Crystal record: SrPdIn (P-62m)

The starting structure is a calculated one from the Alexandria database (agm002243945).

Our DFT code relaxed the cell in r2SCAN, with our DFT code's soft PAW datasets, plane waves to 500 eV, Gaussian smearing of 0.1 eV. That geometry also served for the hybrid HSE06 (our DFT code). A copy was also relaxed with PBEsol (our DFT code) and the machine-learned potential PET-MAD-S 1.6.

Computing times, on virtual CPUs of a shared AMD EPYC server
Method | k-points | One run
r2SCAN (our DFT code) | 5×5×7 | 58 s on 1 CPU
r2SCAN (VASP) | 5×5×7 | not given
PBEsol (our DFT code) | 5×5×7 | 37 s on 1 CPU
r2SCAN+D3(BJ)-ATM (our DFT code) | 5×5×7 | 40 s on 1 CPU
HSE06 (our DFT code) | 5×5×7 | 68 s on 6 CPUs
HISS (our DFT code) | 5×5×7 | 69 s on 6 CPUs
PET-MAD-S 1.6 | n/a | under 1 s on 1 CPU
One run is the wall time to compute the 9-atom cell from scratch, at fixed geometry with those k-points, plus any analysis of its bands, orbitals and charges, which differs between methods.

HSE06 tends to make a metal's bands too wide and its moments too large, so a GGA is often nearer to measurement. The density of states is a broadened average over interpolated bands, and can be 20% or more from the value at the Fermi level itself.

{"space_group": "P-62m (No. 189)", "abc_angstrom": [7.631, 7.631, 4.436], "angles": [90, 90, 120], "sites": [["Sr", "3f", 0, 0.5868, 0], ["Pd", "1a", 0, 0, 0], ["Pd", "2d", 0.3333, 0.6667, 0.5], ["In", "3g", 0, 0.2422, 0.5]]}

Formation energy (eV/atom): r2SCAN gives −0.695, PBEsol gives −0.630, PET-MAD-S 1.6 gives −0.708
Volume per atom (Å³): r2SCAN gives 24.85, PBEsol gives 24.03, PET-MAD-S 1.6 gives 24.67
Bulk modulus (GPa): PBEsol gives 61, PET-MAD-S 1.6 gives 56
Density of states at E_F (states/eV per atom): r2SCAN gives 0.51, HSE06 gives 0.44, PBEsol gives 0.53
Highest phonon at Γ (cm⁻¹): PBEsol gives 146, PET-MAD-S 1.6 gives 152

It has no band gap in r2SCAN. It has none in HSE06 or HISS either. With 7×7×10 k-points in place of 5×5×7, r2SCAN gives a density of states at E_F of 0.60 states/eV per atom.

At 0 K, PBEsol finds no imaginary vibration at the zone centre.